Relaxed structures: TiCu2Al

In TiCu2Al, one Al atom in 8 was replaced by Ni or As. All runs used one cell of 32 atoms, in which the atoms and the lattice relaxed.

Ni substituting for Al in TiCu2Al (Fm-3m), 1 in 8, relaxed in r2SCAN:
{"group": "Fm-3m", "cell": {"a": 11.914}, "sites": [["Al", "4a", 0, 0, 0], ["Al", "24d", 0, 0.25, 0.25], ["Cu", "32f", 0.1246, 0.1246, 0.3754], ["Cu", "32f", 0.1246, 0.1246, 0.1246], ["Ni", "4b", 0, 0, 0.5], ["Ti", "8c", 0.25, 0.25, 0.25], ["Ti", "24e", 0, 0, 0.2528]]}

Ni substituting for Al in TiCu2Al (Fm-3m), 1 in 8, relaxed in PBEsol:
{"group": "Fm-3m", "cell": {"a": 11.868}, "sites": [["Al", "4a", 0, 0, 0], ["Al", "24d", 0, 0.25, 0.25], ["Cu", "32f", 0.1245, 0.1245, 0.3755], ["Cu", "32f", 0.1245, 0.1245, 0.1245], ["Ni", "4b", 0, 0, 0.5], ["Ti", "8c", 0.25, 0.25, 0.25], ["Ti", "24e", 0, 0, 0.2529]]}

Ni substituting for Al in TiCu2Al (Fm-3m), 1 in 8, relaxed in HSE06:
{"group": "Fm-3m", "cell": {"a": 11.963}, "sites": [["Al", "4a", 0, 0, 0], ["Al", "24d", 0, 0.25, 0.25], ["Cu", "32f", 0.1244, 0.1244, 0.3756], ["Cu", "32f", 0.1248, 0.1248, 0.1248], ["Ni", "4b", 0, 0, 0.5], ["Ti", "8c", 0.25, 0.25, 0.25], ["Ti", "24e", 0, 0, 0.2524]]}

As substituting for Al in TiCu2Al (Fm-3m), 1 in 8, relaxed in r2SCAN:
{"group": "Fm-3m", "cell": {"a": 11.976}, "sites": [["Al", "4a", 0, 0, 0], ["Al", "24d", 0, 0.25, 0.25], ["As", "4b", 0, 0, 0.5], ["Cu", "32f", 0.1233, 0.1233, 0.1233], ["Cu", "32f", 0.1286, 0.1286, 0.3714], ["Ti", "8c", 0.25, 0.25, 0.25], ["Ti", "24e", 0, 0, 0.2529]]}

As substituting for Al in TiCu2Al (Fm-3m), 1 in 8, relaxed in PBEsol:
{"group": "Fm-3m", "cell": {"a": 11.929}, "sites": [["Al", "4a", 0, 0, 0], ["Al", "24d", 0, 0.25, 0.25], ["As", "4b", 0, 0, 0.5], ["Cu", "32f", 0.1233, 0.1233, 0.1233], ["Cu", "32f", 0.1285, 0.1285, 0.3715], ["Ti", "8c", 0.25, 0.25, 0.25], ["Ti", "24e", 0, 0, 0.2531]]}

As substituting for Al in TiCu2Al (Fm-3m), 1 in 8, relaxed in HSE06:
{"group": "Fm-3m", "cell": {"a": 12.021}, "sites": [["Al", "4a", 0, 0, 0], ["Al", "24d", 0, 0.25, 0.25], ["As", "4b", 0, 0, 0.5], ["Cu", "32f", 0.1236, 0.1236, 0.1236], ["Cu", "32f", 0.1276, 0.1276, 0.3724], ["Ti", "8c", 0.25, 0.25, 0.25], ["Ti", "24e", 0, 0, 0.2514]]}
